Relaxed structures: TiGa3

Biaxial strain was applied to TiGa3 in the (001) plane. Positive strain is tensile. The atoms and the rest of the lattice relaxed, so that the only stress is the imposed one.

TiGa3 (I4/mmm), -0.5% biaxial strain in the (001) plane, relaxed in PBEsol (our DFT code):
{"group": "I4/mmm", "cell": {"a": 3.726, "c": 8.698}, "sites": [["Ga", "2b", 0, 0, 0.5], ["Ga", "4d", 0, 0.5, 0.25], ["Ti", "2a", 0, 0, 0]]}

TiGa3 (I4/mmm), -0.5% biaxial strain in the (001) plane, relaxed in rev-vdW-DF2 (VASP):
{"group": "I4/mmm", "cell": {"a": 3.752, "c": 8.789}, "sites": [["Ga", "2b", 0, 0, 0.5], ["Ga", "4d", 0, 0.5, 0.25], ["Ti", "2a", 0, 0, 0]]}

TiGa3 (I4/mmm), -0.5% biaxial strain in the (001) plane, relaxed in r2SCAN (our DFT code):
{"group": "I4/mmm", "cell": {"a": 3.742, "c": 8.758}, "sites": [["Ga", "2b", 0, 0, 0.5], ["Ga", "4d", 0, 0.5, 0.25], ["Ti", "2a", 0, 0, 0]]}

TiGa3 (I4/mmm), -0.5% biaxial strain in the (001) plane, relaxed in LDA (CP2K):
{"group": "I4/mmm", "cell": {"a": 3.691, "c": 8.642}, "sites": [["Ga", "2b", 0, 0, 0.5], ["Ga", "4d", 0, 0.5, 0.25], ["Ti", "2a", 0, 0, 0]]}

TiGa3 (I4/mmm), +0.5% biaxial strain in the (001) plane, relaxed in PBEsol (our DFT code):
{"group": "I4/mmm", "cell": {"a": 3.764, "c": 8.655}, "sites": [["Ga", "2b", 0, 0, 0.5], ["Ga", "4d", 0, 0.5, 0.25], ["Ti", "2a", 0, 0, 0]]}

TiGa3 (I4/mmm), +0.5% biaxial strain in the (001) plane, relaxed in rev-vdW-DF2 (VASP):
{"group": "I4/mmm", "cell": {"a": 3.79, "c": 8.746}, "sites": [["Ga", "2b", 0, 0, 0.5], ["Ga", "4d", 0, 0.5, 0.25], ["Ti", "2a", 0, 0, 0]]}

TiGa3 (I4/mmm), +0.5% biaxial strain in the (001) plane, relaxed in r2SCAN (our DFT code):
{"group": "I4/mmm", "cell": {"a": 3.78, "c": 8.714}, "sites": [["Ga", "2b", 0, 0, 0.5], ["Ga", "4d", 0, 0.5, 0.25], ["Ti", "2a", 0, 0, 0]]}

TiGa3 (I4/mmm), +0.5% biaxial strain in the (001) plane, relaxed in LDA (CP2K):
{"group": "I4/mmm", "cell": {"a": 3.728, "c": 8.598}, "sites": [["Ga", "2b", 0, 0, 0.5], ["Ga", "4d", 0, 0.5, 0.25], ["Ti", "2a", 0, 0, 0]]}

TiGa3 (I4/mmm), +1% biaxial strain in the (001) plane, relaxed in PBEsol (our DFT code):
{"group": "I4/mmm", "cell": {"a": 3.783, "c": 8.632}, "sites": [["Ga", "2b", 0, 0, 0.5], ["Ga", "4d", 0, 0.5, 0.25], ["Ti", "2a", 0, 0, 0]]}

TiGa3 (I4/mmm), +1% biaxial strain in the (001) plane, relaxed in rev-vdW-DF2 (VASP):
{"group": "I4/mmm", "cell": {"a": 3.809, "c": 8.723}, "sites": [["Ga", "2b", 0, 0, 0.5], ["Ga", "4d", 0, 0.5, 0.25], ["Ti", "2a", 0, 0, 0]]}

TiGa3 (I4/mmm), +1% biaxial strain in the (001) plane, relaxed in r2SCAN (our DFT code):
{"group": "I4/mmm", "cell": {"a": 3.798, "c": 8.691}, "sites": [["Ga", "2b", 0, 0, 0.5], ["Ga", "4d", 0, 0.5, 0.25], ["Ti", "2a", 0, 0, 0]]}

TiGa3 (I4/mmm), +1% biaxial strain in the (001) plane, relaxed in LDA (CP2K):
{"group": "I4/mmm", "cell": {"a": 3.747, "c": 8.575}, "sites": [["Ga", "2b", 0, 0, 0.5], ["Ga", "4d", 0, 0.5, 0.25], ["Ti", "2a", 0, 0, 0]]}

TiGa3 (I4/mmm), +1% biaxial strain in the (001) plane, other dimensions held, relaxed in PBEsol (our DFT code):
{"group": "I4/mmm", "cell": {"a": 3.783, "c": 8.677}, "sites": [["Ga", "2b", 0, 0, 0.5], ["Ga", "4d", 0, 0.5, 0.25], ["Ti", "2a", 0, 0, 0]]}

TiGa3 (I4/mmm), +1% biaxial strain in the (001) plane, other dimensions held, relaxed in rev-vdW-DF2 (VASP):
{"group": "I4/mmm", "cell": {"a": 3.809, "c": 8.767}, "sites": [["Ga", "2b", 0, 0, 0.5], ["Ga", "4d", 0, 0.5, 0.25], ["Ti", "2a", 0, 0, 0]]}

TiGa3 (I4/mmm), +1% biaxial strain in the (001) plane, other dimensions held, relaxed in r2SCAN (our DFT code):
{"group": "I4/mmm", "cell": {"a": 3.798, "c": 8.735}, "sites": [["Ga", "2b", 0, 0, 0.5], ["Ga", "4d", 0, 0.5, 0.25], ["Ti", "2a", 0, 0, 0]]}

TiGa3 (I4/mmm), +1% biaxial strain in the (001) plane, other dimensions held, relaxed in LDA (CP2K):
{"group": "I4/mmm", "cell": {"a": 3.747, "c": 8.62}, "sites": [["Ga", "2b", 0, 0, 0.5], ["Ga", "4d", 0, 0.5, 0.25], ["Ti", "2a", 0, 0, 0]]}
